Relaxed structures: NbTi

Films of NbTi with (100) faces were cut to different thicknesses. Each has the bulk's composition, and bare surfaces. The in-plane lattice was held at the bulk's, and all atoms relaxed.

The (100) surface of NbTi (Cmmm), 4.8 Å film, relaxed in PBEsol (GPAW):
6
Lattice="4.5882 0 0 0 4.5691 0 0 0 16.2224" pbc="T T F"
Ti 2.294 0 6.618
Nb 0 2.285 6.687
Nb 0 0 8.111
Ti 2.294 2.285 8.111
Nb 0 2.285 9.535
Ti 2.294 0 9.604

The (100) surface of NbTi (Cmmm), 6.4 Å film, relaxed in PBEsol (GPAW):
8
Lattice="4.5882 0 0 0 4.5691 0 0 0 17.8336" pbc="T T F"
Ti 2.294 0 6.599
Nb 0 2.285 6.627
Nb 0 0 8.11
Ti 2.294 2.285 8.12
Ti 2.294 0 9.714
Nb 0 2.285 9.723
Nb 0 0 11.206
Ti 2.294 2.285 11.234

The (100) surface of NbTi (Cmmm), 8.1 Å film, relaxed in PBEsol (GPAW):
10
Lattice="4.5882 0 0 0 4.5691 0 0 0 19.4448" pbc="T T F"
Ti 2.294 0 6.629
Nb 0 2.285 6.65
Nb 0 0 8.026
Ti 2.294 2.285 8.184
Ti 2.294 0 9.722
Nb 0 2.285 9.722
Ti 2.294 2.285 11.261
Nb 0 0 11.419
Ti 2.294 0 12.816
Nb 0 2.285 12.795

The (100) surface of NbTi (Cmmm), 9.7 Å film, relaxed in PBEsol (GPAW):
12
Lattice="4.5882 0 0 0 4.5691 0 0 0 21.056" pbc="T T F"
Ti 2.294 0 6.626
Nb 0 2.285 6.617
Nb 0 0 8.044
Ti 2.294 2.285 8.142
Nb 0 2.285 9.648
Ti 2.294 0 9.741
Ti 2.294 2.285 11.315
Nb 0 0 11.408
Ti 2.294 0 12.914
Nb 0 2.285 13.012
Nb 0 0 14.439
Ti 2.294 2.285 14.43
